Ti4GaSn (C2/m)

Ti4GaSn was modelled from Ti4AlSn (C2/m) by replacing Al by Ga.

How was it computed?
The geometry is from r2SCAN (our DFT code, 500 eV cutoff) under symmetry constraints. Values from the hybrid HSE06 (our DFT code) follow a separate relaxation.

Computing times, on virtual CPUs of a shared AMD EPYC server
Method | k-points | One run
r2SCAN (our DFT code) | 12×12×5 | 66 s on 1 CPU
r2SCAN-L (VASP) | 12×12×5 | not given
r2SCAN+SOC (our DFT code) | 12×12×5 | 1.8 min on 2 CPUs
HSE06 (our DFT code) | 10×10×4 | 42 s on 6 CPUs
HSE12s (our DFT code) | 10×10×4 | 39 s on 6 CPUs
One run is the wall time to compute the 6-atom cell from scratch, at fixed geometry with those k-points, plus any analysis of its bands, orbitals and charges, which differs between methods.

The plasma energy is the unscreened one, from the bands' slopes on the Fermi surface, which was sampled on a fine grid of its own, and not on the k-mesh. It is not the plasmon's energy, which is shifted by transitions between bands. Among metals that have been measured, Drude fits to optical data mostly come within 10% of such values for simple and noble metals. They are up to about 40% lower for transition metals and their compounds, and lower still for strongly correlated ones. The mean over directions is a root mean square. The resistivity is only the part that phonons cause in a perfect, ordered crystal, by the Boltzmann equation with harmonic phonons and no thermal expansion. In tests, half of 74 compounds measured 1.1 to 2 times r2SCAN's value, or 1.2 to 2.1 times PBEsol's, in part from their defects. A quarter measured more, carbides often several times as much, and a few about a third less than was computed. The mean over directions is the inverse of the mean conductivity, and is near a polycrystal's value. HSE06 tends to make a metal's bands too wide and its moments too large, so a GGA is often nearer to measurement.

What does the calculation predict?
Property | Method and value
Formation energy (eV/atom) | r2SCAN gives −0.367, HSE06 gives −0.370
Volume per atom (Å³) | r2SCAN gives 17.20, HSE06 gives 17.06
Resistivity from phonons at 300 K (mean over directions), in μΩ cm | r2SCAN gives 32.2
Drude plasma energy (mean over directions), in eV | r2SCAN gives 3.39

It has no band gap in r2SCAN, and the states at the Fermi level are mainly Ti d. It has none in HSE06 or HSE12s either.

What is known of its stability?
At 0 K, r2SCAN finds no imaginary vibration in a supercell of 192 atoms.

Where are the atoms?
The crystal is monoclinic (C2/m). Its primitive cell in extended XYZ format, in Å:
6
Lattice="4.9153 -1.561 0.0318 4.9153 1.561 0.0318 -2.6891 0 6.7068" pbc="T T T"
Ga 0 0 0
Ti 1.443 0 4.556
Ti 5.699 0 2.214
Ti 2.872 0 1.078
Ti 4.27 0 5.692
Sn -1.345 0 3.353